Relaxed structures: CsSnSe3

In CsSnSe3, every Sn atom was replaced by Si, Ge or Pb. Each began in the structure of CsSnSe3, and the atoms and the lattice relaxed within its symmetry.

CsGeSe3 (P-1), relaxed in PBEsol:
{"group": "P-1", "cell": {"a": 6.866, "b": 7.414, "c": 7.693, "alpha": 101.83, "beta": 102.25, "gamma": 115.43}, "sites": [["Cs", "2i", 0.2042, 0.336, 0.1777], ["Ge", "2i", 0.161, 0.8948, 0.4512], ["Se", "2i", 0.1989, 0.649, 0.5958], ["Se", "2i", 0.2417, 0.2103, 0.686], ["Se", "2i", 0.3351, 0.9221, 0.2249]]}

CsGeSe3 (P-1), held on the lattice of CsSnSe3, relaxed in r2SCAN:
{"group": "P-1", "cell": {"a": 7.157, "b": 7.683, "c": 8.087, "alpha": 99.55, "beta": 114.76, "gamma": 107.28}, "sites": [["Cs", "2i", 0.2352, 0.2037, 0.3457], ["Ge", "2i", 0.1335, 0.4401, 0.8851], ["Se", "2i", 0.1788, 0.5973, 0.651], ["Se", "2i", 0.2556, 0.6854, 0.1851], ["Se", "2i", 0.2875, 0.219, 0.906]]}

CsGeSe3 (P-1), held on the lattice of CsSnSe3, relaxed in PBEsol:
{"group": "P-1", "cell": {"a": 7.088, "b": 7.488, "c": 8.007, "alpha": 99.71, "beta": 115.17, "gamma": 106.65}, "sites": [["Cs", "2i", 0.2172, 0.1958, 0.3406], ["Ge", "2i", 0.1575, 0.4535, 0.8984], ["Se", "2i", 0.1939, 0.594, 0.6527], ["Se", "2i", 0.2462, 0.6943, 0.1935], ["Se", "2i", 0.3238, 0.2274, 0.9378]]}
